Computed properties of Zn3GeS2Se2 (Cmmm)

This crystal was modelled from Pb3SnS2Se2 (Cmmm; itself made from PbSe by substitution) by replacing Sn by Ge, then replacing Pb by Zn.

r2SCAN: meta-GGA DFT (VASP), gave the structure
PBEsol: plane-wave DFT (VASP), relaxed for itself
PET-OMat-S: machine-learned potential, relaxed for itself

Computing times, on virtual CPUs of a shared Intel Xeon server
Method | k-points | One run
r2SCAN (VASP) | 5×5×8 | 5.5 min on 2 CPUs
PBEsol (VASP) | 5×5×8 | 2 min on 1 CPU
HSE06 (VASP) | 6×6×8 | 33 min on 16 CPUs
PET-OMat-S | n/a | under 1 s on 1 CPU
One run is the wall time to compute the 8-atom cell from scratch, at fixed geometry with those k-points, plus any analysis of its bands, orbitals and charges, which differs between methods. HSE06 (VASP) takes its exact exchange from every second k-point along each axis.

A machine-learned potential finds that this structure, once disturbed, distorts and gains at least 169 meV per atom. The formation energy's elemental references include the S8 molecule. Optical values are for the mean permittivity over polarisations, from direct transitions, broadened by 0.1 eV or more, and lack excitons, local fields and phonons. They have a k-mesh of their own (8×8×12), which can leave them a few per cent off. Free electrons have Gaussian fillings of 0.2 eV here, and an assumed damping of 0.1 eV. In tests on known metals, the reflectance of orange or red light was typically 5 points off, but up to 30 in coloured ones such as copper and gold. In tests on known crystals, the index and extinction at 193 nm were typically 0.1 off, and at times 0.6. The density of states is a broadened average over interpolated bands, and can be 20% or more from the value at the Fermi level itself.

Formation energy (eV/atom): r2SCAN gives −0.462, PBEsol gives −0.407, PET-OMat-S gives −0.371
Volume per atom (Å³): r2SCAN gives 18.30, PBEsol gives 17.83, PET-OMat-S gives 18.83
Reflectance at 589 nm (%): r2SCAN gives 37.9, PBEsol gives 39.3
Refractive index at 589 nm: r2SCAN gives 3.11, PBEsol gives 3.51
Extinction coefficient at 193 nm: r2SCAN gives 2.14, PBEsol gives 2.07
Bulk modulus (GPa): PBEsol gives 84
Density of states at E_F (states/eV per atom): r2SCAN gives 0.10, PBEsol gives 0.13
Shear modulus (GPa): PBEsol gives 43
Debye temperature from elasticity (K): PBEsol gives 349

It has no band gap in r2SCAN. It has none in HSE06 either.

At 0 K, PET-OMat-S finds it unstable, with imaginary vibration at the zone centre (down to 93i cm⁻¹).

The crystal is orthorhombic (Cmmm). Its primitive cell in extended XYZ format, in Å:
8
Lattice="3.737 -5.2212 0 3.737 5.2212 0 0 0 3.7512" pbc="T T T"
S 3.737 2.571 1.876
S 3.737 -2.571 1.876
Se 1.945 0 0
Se 5.53 0 0
Ge 0 0 1.876
Zn 1.869 -2.611 0
Zn 3.737 0 1.876
Zn 1.869 2.611 0